Monoclinic Sc3SbSeTe5 from first principles

This crystal was modelled from Bi3SbSeTe5 (Cm; itself made from Bi2Te3 by substitution) by replacing Bi by Sc.

How was it computed?
VASP relaxed the cell in PBEsol, with PBE PAW potentials (Sc_sv, Se, Sb, Te), a 450 eV cutoff, Gaussian smearing of 0.02 eV. A copy was also relaxed with the machine-learned potential PET-OMAD-S.

Computing times, on virtual CPUs of a shared server
Method | k-points | One run
PBEsol (VASP) | 6×3×6 | 6.1 min on 1 CPU
PET-OMAD-S | n/a | under 1 s on 1 CPU
One run is the wall time to compute the 10-atom cell from scratch, at fixed geometry with those k-points, plus any analysis of its bands, orbitals and charges, which differs between methods.

Spin-orbit coupling is left out of the properties listed below, though the crystal holds Te.

Where are the atoms?
The crystal is monoclinic (Cm). Its primitive cell in POSCAR format:
Sc3SbSeTe5
1.0
0 4.0672 0
-0.824 0 7.0226
10.0353 -2.0336 0.0154
Se Sb Te Sc
1 1 5 3
Direct
0.1697 0.4153 0.3393
0.6076 0.2042 0.2153
0.9991 0.0009 0.9981
0.3267 0.1072 0.6534
0.6753 0.868 0.3505
0.4971 0.4969 0.9941
0.8276 0.61 0.6552
0.904 0.3001 0.8081
0.4061 0.8034 0.8122
0.0869 0.6939 0.1737

Sb has 2 Se at 2.74 and 4 Te at 2.87 to 3.20 Å.

What is known of its stability?
At 0 K, PET-OMAD-S finds no imaginary vibration in a supercell of 80 atoms.

What does the calculation predict?
Property | PBEsol | PET-OMAD-S
Band gap (eV) | 0.52 | n/a
Formation energy (eV/atom) | −0.949 | −0.956
Volume per atom (Å³) | 28.67 | 28.68
Bulk modulus (GPa) | n/a | 26
Harmonic-mean hole mass (m_e) | 0.35 | n/a

In PBEsol the gap is direct; the valence edge is mainly Te p; the conduction edge is mainly Sc d. Local-orbital PBE in the program CP2K disagrees on the volume per atom, giving 31.43 Å³.